Relaxed structures: BaSrTi2O6

A uniaxial stress strained BaSrTi2O6 along [100]. Positive strain is tensile. The atoms and the rest of the lattice relaxed, so that the only stress is the imposed one.

BaSrTi2O6 (P4mm), -1.2% uniaxial strain along [100], relaxed in PBE:
{"group": "Pmm2", "cell": {"a": 3.91, "b": 3.967, "c": 8.245}, "sites": [["Ba", "1d", 0.5, 0.5, 0.7949], ["O", "1a", 0, 0, 0.2783], ["O", "1a", 0, 0, 0.7683], ["O", "1b", 0, 0.5, 0.0389], ["O", "1b", 0, 0.5, 0.521], ["O", "1c", 0.5, 0, 0.0354], ["O", "1c", 0.5, 0, 0.5194], ["Sr", "1d", 0.5, 0.5, 0.2997], ["Ti", "1a", 0, 0, 0.0592], ["Ti", "1a", 0, 0, 0.5448]]}

BaSrTi2O6 (P4mm), +1.2% uniaxial strain along [100], relaxed in PBE:
{"group": "Pmm2", "cell": {"a": 3.947, "b": 4.005, "c": 8.122}, "sites": [["Ba", "1d", 0.5, 0.5, 0.207], ["O", "1a", 0, 0, 0.2284], ["O", "1a", 0, 0, 0.7207], ["O", "1b", 0, 0.5, 0.4777], ["O", "1b", 0, 0.5, 0.9604], ["O", "1c", 0.5, 0, 0.4788], ["O", "1c", 0.5, 0, 0.9633], ["Sr", "1d", 0.5, 0.5, 0.7032], ["Ti", "1a", 0, 0, 0.4565], ["Ti", "1a", 0, 0, 0.9439]]}

BaSrTi2O6 (P4mm), +2.4% uniaxial strain along [100], relaxed in PBE:
{"group": "Pmm2", "cell": {"a": 3.937, "b": 4.052, "c": 8.077}, "sites": [["Ba", "1d", 0.5, 0.5, 0.2075], ["O", "1a", 0, 0, 0.2272], ["O", "1a", 0, 0, 0.7204], ["O", "1b", 0, 0.5, 0.4769], ["O", "1b", 0, 0.5, 0.959], ["O", "1c", 0.5, 0, 0.4787], ["O", "1c", 0.5, 0, 0.9642], ["Sr", "1d", 0.5, 0.5, 0.7041], ["Ti", "1a", 0, 0, 0.4569], ["Ti", "1a", 0, 0, 0.945]]}

BaSrTi2O6 (P4mm), +2.4% uniaxial strain along [100], other dimensions held, relaxed in PBE:
{"group": "Pmm2", "cell": {"a": 3.957, "b": 4.052, "c": 8.177}, "sites": [["Ba", "1d", 0.5, 0.5, 0.2056], ["O", "1a", 0, 0, 0.2307], ["O", "1a", 0, 0, 0.7218], ["O", "1b", 0, 0.5, 0.4781], ["O", "1b", 0, 0.5, 0.96], ["O", "1c", 0.5, 0, 0.4799], ["O", "1c", 0.5, 0, 0.9646], ["Sr", "1d", 0.5, 0.5, 0.7011], ["Ti", "1a", 0, 0, 0.4558], ["Ti", "1a", 0, 0, 0.9423]]}
